Relaxed structures: AlAs

One point defect at a time was put into AlAs: As interstitial; H interstitial. The perfect cell has 36 atoms. Its lattice was held, and the atoms relaxed.

A neutral As interstitial in AlAs (P63mc), 36-atom cell, relaxed in PBE (GPAW):
37
Lattice="0 7.0095 6.652 -6.0704 3.5048 -6.652 -6.0704 -3.5048 6.652" pbc="T T T"
As -4.097 2.308 -4.164
As -6.125 5.804 -4.197
As -8.143 2.317 -4.09
As -6.111 1.145 -0.807
As -10.07 1.231 -0.785
As -2.147 1.26 -0.823
As -4.03 4.52 -0.823
As -8.094 4.682 -0.824
Al -4.131 2.288 0.09
Al -8.072 2.377 0.069
Al -6.039 5.653 0.11
As -2.084 5.813 2.455
As -10.088 5.858 2.459
As -6.111 -1.189 2.555
As -8.132 2.312 2.554
As -4.1 2.306 2.564
As -6.112 5.809 2.562
Al -10.183 1.142 3.34
Al -2.048 1.155 3.344
Al -4.07 4.658 3.344
Al -6.1 8.161 3.343
Al -6.117 1.142 3.397
Al -8.144 4.641 3.387
As -11.079 3.847 5.39
As -4.039 4.668 5.828
As -6.077 1.164 5.871
As -8.016 4.682 5.867
Al -6.115 -1.198 6.633
Al -8.142 2.313 6.633
Al -4.037 2.342 6.652
Al -6.025 5.84 6.721
Al -10.068 5.87 6.677
Al -2.171 5.962 6.762
Al -6.054 1.178 9.85
Al -8.149 4.629 9.992
Al -4.1 4.645 10.039
As -6.255 2.501 12.041

A neutral H interstitial in AlAs (P63mc), 36-atom cell, relaxed in PBE (GPAW):
37
Lattice="0 7.0095 6.652 -6.0704 3.5048 -6.652 -6.0704 -3.5048 6.652" pbc="T T T"
As -6.095 5.785 -4.197
As -8.112 2.288 -4.095
As -4.087 2.365 -4.148
As -10.135 1.195 -0.842
As -6.09 1.195 -0.842
As -2.042 1.151 -0.831
As -8.112 4.713 -0.796
As -4.081 4.697 -0.837
As -6.074 8.194 -0.745
Al -4.057 2.35 -0.019
Al -8.112 2.366 0.007
Al -6.084 5.858 0.109
As -2.042 6.024 2.363
As -6.068 -1.14 2.504
As -4.059 2.28 2.455
As -8.112 2.365 2.499
As -10.299 5.728 2.58
As -5.926 5.728 2.58
Al -10.135 1.189 3.333
Al -6.09 1.189 3.333
Al -8.112 4.737 3.282
Al -6.071 8.091 3.319
Al -2.042 1.146 3.359
Al -3.611 4.474 3.493
Al -0.473 4.474 3.493
H -2.042 3.731 4.064
As -6.073 1.192 5.815
As -8.112 4.727 5.772
As -4.08 4.689 5.907
Al -6.097 -1.155 6.633
Al -8.112 2.391 6.563
Al -2.042 5.833 6.736
Al -10.117 5.881 6.668
Al -6.108 5.881 6.668
Al -4.071 2.353 6.761
Al -4.084 4.586 9.971
Al -8.112 4.759 9.99
